Relaxed structures: HfZr2GeO8

In HfZr2GeO8, every Zr atom was replaced by V or W. Each began in the structure of HfZr2GeO8, and the atoms and the lattice relaxed within its symmetry.

HfV2GeO8 (P-4m2), held on the lattice of HfZr2GeO8, spin-polarized, relaxed in PBEsol (VASP):
{"group": "P-4m2", "cell": {"a": 3.513, "c": 10.506}, "sites": [["Ge", "1d", 0, 0, 0.5], ["Hf", "1a", 0, 0, 0], ["O", "2g", 0, 0.5, 0.0903], ["O", "2g", 0, 0.5, 0.3263], ["O", "2g", 0, 0.5, 0.58], ["O", "2g", 0, 0.5, 0.8263], ["V", "2f", 0.5, 0.5, 0.2518]]}
